Relaxed structures: Hf2SeTe3

Sheets with different numbers of (100) layers were taken from layered Hf2SeTe3, stacked as in the bulk. Indices refer to the conventional cell of the ordered crystal (Pm). On the hexagonal axes of the simpler crystal in which Se and Te aren't told apart, (100) is of the type {0001}. Each sheet stands free in vacuum, and its atoms and in-plane lattice relaxed.

Hf2SeTe3 (Pm), relaxed in rVV10:
{"group": "Pm", "cell": {"a": 6.693, "b": 3.953, "c": 6.84, "beta": 90.33}, "sites": [["Hf", "1a", 0.9867, 0, 0.4939], ["Hf", "1b", 0.9941, 0.5, 0.0057], ["Se", "1b", 0.7653, 0.5, 0.3315], ["Te", "1a", 0.2681, 0, 0.1691], ["Te", "1a", 0.7269, 0, 0.8325], ["Te", "1b", 0.2589, 0.5, 0.6673]]}

A sheet of Hf2SeTe3 (Pm), 1 layer, relaxed in r2SCAN+D3(BJ):
6
Lattice="3.9331 0 0 0 6.7976 0 0 0 16.6192" pbc="T T F"
Te 0 1.14 6.508
Se 1.967 4.523 6.822
Hf 0 3.431 8.261
Hf 1.967 6.763 8.265
Te 1.967 2.254 10.038
Te 0 5.68 10.065

A sheet of Hf2SeTe3 (Pm), 1 layer, relaxed in rVV10:
6
Lattice="3.9553 0 0 0 6.8376 0 0 0 16.6192" pbc="T T F"
Te 0 1.148 6.473
Se 1.978 4.55 6.785
Hf 0 3.452 8.257
Hf 1.978 6.802 8.264
Te 1.978 2.266 10.076
Te 0 5.712 10.105

A sheet of Hf2SeTe3 (Pm), 2 layers, relaxed in r2SCAN+D3(BJ):
12
Lattice="3.9261 0 0 0 6.7894 0 0 0 23.3079" pbc="T T F"
Te 0 1.134 6.5
Se 1.963 4.528 6.803
Hf 0 3.431 8.236
Hf 1.963 6.759 8.271
Te 1.963 2.265 10.019
Te 0 5.663 10.062
Te 0 1.172 13.225
Se 1.963 4.557 13.503
Hf 0 3.469 14.956
Hf 1.963 6.787 14.968
Te 1.963 2.29 16.734
Te 0 5.704 16.772

A sheet of Hf2SeTe3 (Pm), 2 layers, relaxed in rVV10:
12
Lattice="3.9541 0 0 0 6.8345 0 0 0 23.3079" pbc="T T F"
Te 0 1.142 6.465
Se 1.977 4.561 6.763
Hf 0 3.456 8.226
Hf 1.977 6.806 8.272
Te 1.977 2.285 10.052
Te 0 5.699 10.102
Te 0 1.177 13.194
Se 1.977 4.587 13.464
Hf 0 3.492 14.954
Hf 1.977 6.829 14.97
Te 1.977 2.305 16.772
Te 0 5.738 16.815

A sheet of Hf2SeTe3 (Pm), 3 layers, relaxed in r2SCAN+D3(BJ):
18
Lattice="3.9237 0 0 0 6.7865 0 0 0 29.9965" pbc="T T F"
Te 0 1.138 6.497
Se 1.962 4.529 6.801
Hf 0 3.434 8.235
Hf 1.962 6.76 8.269
Te 1.962 2.267 10.018
Te 0 5.665 10.061
Te 0 1.166 13.219
Se 1.962 4.564 13.486
Hf 0 3.471 14.933
Hf 1.962 -0.001 14.972
Te 1.962 2.302 16.712
Te 0 5.691 16.767
Te 0 1.209 19.914
Se 1.962 4.592 20.194
Hf 0 3.505 21.647
Hf 1.962 0.034 21.658
Te 1.962 2.326 23.426
Te 0 5.738 23.464

A sheet of Hf2SeTe3 (Pm), 3 layers, relaxed in rVV10:
18
Lattice="3.9541 0 0 0 6.8345 0 0 0 29.9965" pbc="T T F"
Te 0 1.142 6.461
Se 1.977 4.561 6.76
Hf 0 3.456 8.223
Hf 1.977 6.806 8.269
Te 1.977 2.284 10.049
Te 0 5.699 10.097
Te 0 1.171 13.186
Se 1.977 4.597 13.443
Hf 0 3.496 14.924
Hf 1.977 6.832 14.975
Te 1.977 2.322 16.747
Te 0 5.727 16.809
Te 0 1.219 19.887
Se 1.977 4.628 20.158
Hf 0 3.533 21.648
Hf 1.977 0.036 21.662
Te 1.977 2.346 23.466
Te 0 5.78 23.508
